Trigonal Ag2Cr3SbO8 from first principles

The starting structure is that of Li2Fe3SbO8 (C2/m), with Fe replaced by Cr, and Li replaced by Ag.

Method
VASP relaxed the atoms and the lattice in PBE+U, with PBE PAW potentials (O, Cr_pv, Ag, Sb), a 520 eV cutoff, Gaussian smearing of 0.05 eV, U = 3.7 eV on Cr d and 4×4×4 k-points along the computed cell's own vectors. r2SCAN was run once at that geometry, with no U, from the same starting spins. Its potential for Cr has the 3p shell in the core. The spins are collinear and spin–orbit coupling is left out, so no moment has an orbital part. An atom's moment is the part within a sphere round it, so the atoms' moments needn't add up to the cell's. In a test, such moments on V to Ni lay typically 0.2 to 0.4 μB from measured ordered moments. In a test, a search of spin orders like the one below ended with antiparallel spins for three in four known antiferromagnets, and with parallel ones for seven in eight ferromagnets.

Computing times, on virtual CPUs of a shared Intel Xeon server
Method | k-points | Work | Runs | Total CPU time
PBE+U (VASP) | 4×4×4 | 1 cell of 28 atoms, relaxed | 7 | 2.7 h
r2SCAN (VASP) | 4×4×4 | 1 cell of 28 atoms, fixed geometry | 1 | 63 min
A total includes any relaxation, mostly from another method's geometry, and further runs for band edges, spin states, other properties or references, whose cells and meshes can differ.

The PBE+U formation energy is against the pure elements, each relaxed by the same method but with no U on Cr. It includes the fitted corrections of Wang et al. (2021) that the Materials Project uses: −0.687 eV for each O and −1.999 eV for each Cr. In a test on known compounds, such values lay typically 0.05 eV per atom from measured enthalpies, and over 0.18 in one case of ten. It doesn't show whether the crystal is stable against other compounds.

Results
Property | Method and value
Net spin moment of the 28-atom cell | PBE+U gives 0.00 μB, r2SCAN gives 0.00 μB
Formation energy | PBE+U gives −1.771 eV/atom
Volume | PBE+U gives 12.63 Å³ per atom

In PBE+U the state given has antiparallel spins that cancel, and a gap at the computed k-points. Its spins started with sizes of 4 μB on Cr. The cell was doubled to hold this order. The crystal was first relaxed from a start with parallel spins, and two other patterns of signs were then tried at that geometry. The lower lay 3 meV per atom of Cr below the first state, so it was relaxed in its turn and is the one given. The first had parallel spins, with a net moment of 18.00 μB for this cell. So small a difference leaves the true order open. The relaxation kept the symmetry of the atoms and their starting spins. Any distortions of under 0.02 Å were then averaged out. The crystal started in the space group C2/m and ended in R-3m. That change may belong to this one state at 0 K, and need not be seen in a sample.

Structure
The crystal is trigonal (R-3m). Its 28-atom cell in JSON:
{"lattice_angstrom": [[5.437, -3.1391, 0.001], [5.437, 3.1391, 0.001], [3.6228, 0.0, 10.3622]], "species": ["O", "O", "O", "O", "O", "O", "O", "O", "O", "O", "O", "O", "O", "O", "O", "O", "Cr", "Cr", "Cr", "Cr", "Cr", "Cr", "Ag", "Ag", "Ag", "Ag", "Sb", "Sb"], "fractional": [[0.8621, 0.8621, 0.4136], [0.6379, 0.6379, 0.0864], [0.1539, 0.1539, 0.1179], [0.1539, 0.5742, 0.1179], [0.5742, 0.1539, 0.1179], [0.9258, 0.3461, 0.3821], [0.3461, 0.9258, 0.3821], [0.3461, 0.3461, 0.3821], [0.3621, 0.3621, 0.9136], [0.1379, 0.1379, 0.5864], [0.6539, 0.6539, 0.6179], [0.6539, 0.0742, 0.6179], [0.0742, 0.6539, 0.6179], [0.4258, 0.8461, 0.8821], [0.8461, 0.4258, 0.8821], [0.8461, 0.8461, 0.8821], [0.0, 0.5, 0.0], [0.5, 0.0, 0.0], [0.5, 0.5, 0.0], [0.5, 0.0, 0.5], [0.0, 0.5, 0.5], [0.0, 0.0, 0.5], [0.9328, 0.9328, 0.2016], [0.5672, 0.5672, 0.2984], [0.4328, 0.4328, 0.7016], [0.0672, 0.0672, 0.7984], [0.25, 0.25, 0.25], [0.75, 0.75, 0.75]]}

Spin moments in μB, in the same order of atoms:
PBE+U: 0.05 −0.05 −0.05 −0.05 −0.05 0.05 0.05 0.05 −0.05 0.05 0.05 0.05 0.05 −0.05 −0.05 −0.05 3.01 3.01 3.01 −3.01 −3.01 −3.01 −0.01 0.01 0.01 −0.01 0.00 0.00
r2SCAN: 0.01 −0.01 −0.04 −0.04 −0.04 0.04 0.04 0.04 −0.01 0.01 0.04 0.04 0.04 −0.04 −0.04 −0.04 2.95 2.95 2.95 −2.95 −2.95 −2.95 −0.01 0.01 0.01 −0.01 0.00 0.00